Tetragonal TlMnTaO4 from first principles

The starting structure is that of LiMnNbO4 (P4322), with Nb replaced by Ta, and Li replaced by Tl.

VASP relaxed the atoms and the lattice in PBE+U, with PBE PAW potentials (O, Mn_pv, Ta_pv, Tl_d), a 520 eV cutoff, Gaussian smearing of 0.05 eV, U = 3.9 eV on Mn d and 3×3×3 k-points along the computed cell's own vectors. r2SCAN was run once at that geometry, with no U, from the same starting spins. The spins are collinear and spin–orbit coupling is left out, so no moment has an orbital part. An atom's moment is the part within a sphere round it, so the atoms' moments needn't add up to the cell's. In a test, such moments on V to Ni lay typically 0.2 to 0.4 μB from measured ordered moments. In a test, a search of spin orders like the one below ended with antiparallel spins for three in four known antiferromagnets, and with parallel ones for seven in eight ferromagnets.

Computing times, on virtual CPUs of a shared Intel Xeon server
Method | k-points | Work | Runs | Total CPU time
PBE+U (VASP) | 3×3×3 | 1 cell of 28 atoms, relaxed | 5 | 94 min
r2SCAN (VASP) | 3×3×3 | 1 cell of 28 atoms, fixed geometry | 1 | 37 min
A total includes any relaxation, mostly from another method's geometry, and further runs for band edges, spin states, other properties or references, whose cells and meshes can differ.

The PBE+U formation energy is against the pure elements, each relaxed by the same method but with no U on Mn. It includes the fitted corrections of Wang et al. (2021) that the Materials Project uses: −0.687 eV for each O and −1.668 eV for each Mn. In a test on known compounds, such values lay typically 0.05 eV per atom from measured enthalpies, and over 0.18 in one case of ten. It doesn't show whether the crystal is stable against other compounds.

Net spin moment of the 28-atom cell: PBE+U gives 0.00 μB, r2SCAN gives 0.00 μB
Formation energy: PBE+U gives −2.293 eV/atom
Volume: PBE+U gives 14.78 Å³ per atom

In PBE+U the state given has antiparallel spins that cancel, and a gap at the computed k-points. Its spins started with sizes of 5 μB on Mn. The crystal was first relaxed from a start with parallel spins, and two other patterns of signs were then tried at that geometry. The lower lay 3 meV per atom of Mn below the first state, so it was relaxed in its turn and is the one given. The first had parallel spins, with a net moment of 20.00 μB for this cell. So small a difference leaves the true order open. The relaxation kept the symmetry of the atoms and their starting spins. Any distortions of under 0.02 Å were then averaged out.

The crystal is tetragonal (P4322). Its 28-atom cell in POSCAR format:
TlMnTaO4
1.0
6.8519 0 0
0 6.8519 0
0 0 8.8166
O Mn Ta Tl
16 4 4 4
Direct
0.8226 0.5371 0.4361
0.1774 0.5371 0.5639
0.5371 0.8226 0.8139
0.4629 0.8226 0.1861
0.5371 0.1774 0.6861
0.4629 0.1774 0.3139
0.8226 0.4629 0.0639
0.1774 0.4629 0.9361
0.9715 0.7977 0.7297
0.0285 0.7977 0.2703
0.7977 0.9715 0.5203
0.2023 0.9715 0.4797
0.7977 0.0285 0.9797
0.2023 0.0285 0.0203
0.0285 0.2023 0.2297
0.9715 0.2023 0.7703
0.7637 0.2363 0.375
0.2363 0.2363 0.625
0.7637 0.7637 0.125
0.2363 0.7637 0.875
0 0.7388 0.5
0.7388 0 0.75
0.2612 0 0.25
0 0.2612 0
0.7272 0.5 0.75
0.2728 0.5 0.25
0.5 0.7272 0.5
0.5 0.2728 0

Spin moments in μB, in the same order of atoms:
PBE+U: 0.00 0.00 0.00 0.00 0.00 0.00 0.00 0.00 0.01 −0.01 0.01 −0.01 −0.01 0.01 0.01 −0.01 4.63 −4.63 −4.63 4.63 0.00 0.00 0.00 0.00 0.00 0.00 0.00 0.00
r2SCAN: 0.01 −0.01 0.01 −0.01 −0.01 0.01 −0.01 0.01 0.02 −0.02 0.02 −0.02 −0.02 0.02 0.02 −0.02 4.55 −4.55 −4.55 4.55 0.00 0.00 0.00 0.00 0.00 0.00 0.00 0.00